Relaxed structures: Ca4Sb2O

In Ca4Sb2O, every Ca atom was replaced by Mg, Cd or Pb. Each began in the structure of Ca4Sb2O, and the atoms and the lattice relaxed within its symmetry.

Pb4Sb2O (I4/mmm), held on the lattice of Ca4Sb2O, relaxed in PBEsol (VASP):
{"group": "I4/mmm", "cell": {"a": 4.65, "c": 16.135}, "sites": [["O", "2b", 0, 0, 0.5], ["Pb", "4c", 0, 0.5, 0], ["Pb", "4e", 0, 0, 0.3294], ["Sb", "4e", 0, 0, 0.1412]]}
